Relaxed structures: Ru4FeGa5

Films of Ru4FeGa5 with (110) faces were cut to different thicknesses. Each has the bulk's composition, and bare surfaces. The in-plane lattice was held at the bulk's, and all atoms relaxed.

The (110) surface of Ru4FeGa5 (P4/mmm), 4.2 Å film, spin-polarized, relaxed in PBEsol:
20
Lattice="14.73 0 0 0 4.2128 0 0 0 15.1064" pbc="T T F"
Ga 7.365 0 6.198
Ga 1.511 0 6.314
Ga 4.286 0 6.294
Ga 10.444 0 6.294
Ga 13.219 0 6.314
Ru 2.882 2.106 6.558
Ru 11.848 2.106 6.558
Fe 0 2.106 6.817
Ru 5.871 2.106 6.791
Ru 8.859 2.106 6.791
Fe 0 0 8.29
Ru 5.871 0 8.316
Ru 8.859 0 8.316
Ru 2.882 0 8.548
Ru 11.848 0 8.548
Ga 1.511 2.106 8.792
Ga 4.286 2.106 8.812
Ga 10.444 2.106 8.812
Ga 13.219 2.106 8.792
Ga 7.365 2.106 8.909

The (110) surface of Ru4FeGa5 (P4/mmm), 4.2 Å film, spin-polarized, relaxed in r2SCAN (doubtful):
20
Lattice="14.4862 0 0 0 4.2986 0 0 0 15.1064" pbc="T T F"
Ga 1.456 0 6.17
Ga 7.243 0 6.229
Ga 13.03 0 6.17
Ga 4.209 0 6.278
Ga 10.278 0 6.278
Ru 2.738 2.149 6.609
Ru 11.748 2.149 6.609
Fe 0 2.149 6.717
Ru 5.756 2.149 6.743
Ru 8.73 2.149 6.743
Fe 0 0 8.389
Ru 5.756 0 8.363
Ru 8.73 0 8.363
Ru 2.738 0 8.498
Ru 11.748 0 8.498
Ga 4.209 2.149 8.828
Ga 10.278 2.149 8.828
Ga 1.456 2.149 8.936
Ga 7.243 2.149 8.877
Ga 13.03 2.149 8.936

The (110) surface of Ru4FeGa5 (P4/mmm), 6.3 Å film, spin-polarized, relaxed in PBEsol:
30
Lattice="14.73 0 0 0 4.2128 0 0 0 17.2127" pbc="T T F"
Ga 1.456 0 6.372
Ga 4.38 0 6.396
Ga 7.365 0 6.407
Ga 10.35 0 6.396
Ga 13.274 0 6.372
Ru 2.868 2.106 6.54
Ru 11.862 2.106 6.54
Ru 5.864 2.106 6.591
Ru 8.866 2.106 6.591
Fe 0 2.106 6.722
Fe 0 0 8.606
Ru 2.883 0 8.606
Ru 5.885 0 8.606
Ru 8.845 0 8.606
Ru 11.847 0 8.606
Ga 1.515 2.106 8.606
Ga 4.367 2.106 8.606
Ga 7.365 2.106 8.606
Ga 10.363 2.106 8.606
Ga 13.215 2.106 8.606
Fe 0 2.106 10.491
Ru 5.864 2.106 10.621
Ru 8.866 2.106 10.621
Ru 2.868 2.106 10.672
Ru 11.862 2.106 10.672
Ga 1.456 0 10.841
Ga 4.38 0 10.817
Ga 7.365 0 10.806
Ga 10.35 0 10.817
Ga 13.274 0 10.841

The (110) surface of Ru4FeGa5 (P4/mmm), 6.3 Å film, spin-polarized, relaxed in r2SCAN (doubtful):
30
Lattice="14.4862 0 0 0 4.2986 0 0 0 17.2127" pbc="T T F"
Ga 1.479 0 6.224
Ga 13.007 0 6.224
Ga 4.288 0 6.408
Ga 7.243 0 6.422
Ga 10.198 0 6.408
Fe 0 2.149 6.521
Ru 2.778 2.149 6.51
Ru 11.709 2.149 6.51
Ru 5.755 2.149 6.578
Ru 8.731 2.149 6.578
Fe 0 0 8.606
Ru 2.731 0 8.606
Ru 5.767 0 8.606
Ru 8.719 0 8.606
Ru 11.756 0 8.606
Ga 1.458 2.149 8.606
Ga 4.26 2.149 8.606
Ga 7.243 2.149 8.606
Ga 10.226 2.149 8.606
Ga 13.028 2.149 8.606
Ru 5.755 2.149 10.635
Ru 8.731 2.149 10.635
Fe 0 2.149 10.691
Ru 2.778 2.149 10.703
Ru 11.709 2.149 10.703
Ga 4.288 0 10.805
Ga 7.243 0 10.791
Ga 10.198 0 10.805
Ga 1.479 0 10.989
Ga 13.007 0 10.989

The (110) surface of Ru4FeGa5 (P4/mmm), 8.4 Å film, spin-polarized, relaxed in PBEsol:
40
Lattice="14.73 0 0 0 4.2128 0 0 0 19.3191" pbc="T T F"
Ga 1.526 0 6.221
Ga 13.204 0 6.221
Ga 4.393 0 6.369
Ga 7.365 0 6.407
Ga 10.337 0 6.369
Ru 2.87 2.106 6.579
Ru 5.862 2.106 6.584
Ru 8.868 2.106 6.584
Ru 11.86 2.106 6.579
Fe 0 2.106 6.706
Fe 0 0 8.195
Ru 2.827 0 8.563
Ru 5.86 0 8.616
Ru 8.87 0 8.616
Ru 11.903 0 8.563
Ga 4.358 2.106 8.646
Ga 7.365 2.106 8.629
Ga 10.372 2.106 8.646
Ga 1.414 2.106 8.707
Ga 13.316 2.106 8.707
Ga 1.414 0 10.612
Ga 13.316 0 10.612
Ga 4.358 0 10.673
Ga 7.365 0 10.69
Ga 10.372 0 10.673
Ru 5.86 2.106 10.703
Ru 8.87 2.106 10.703
Ru 2.827 2.106 10.756
Ru 11.903 2.106 10.756
Fe 0 2.106 11.124
Fe 0 0 12.613
Ru 2.87 0 12.74
Ru 5.862 0 12.735
Ru 8.868 0 12.735
Ru 11.86 0 12.74
Ga 4.393 2.106 12.95
Ga 7.365 2.106 12.912
Ga 10.337 2.106 12.95
Ga 1.526 2.106 13.098
Ga 13.204 2.106 13.098
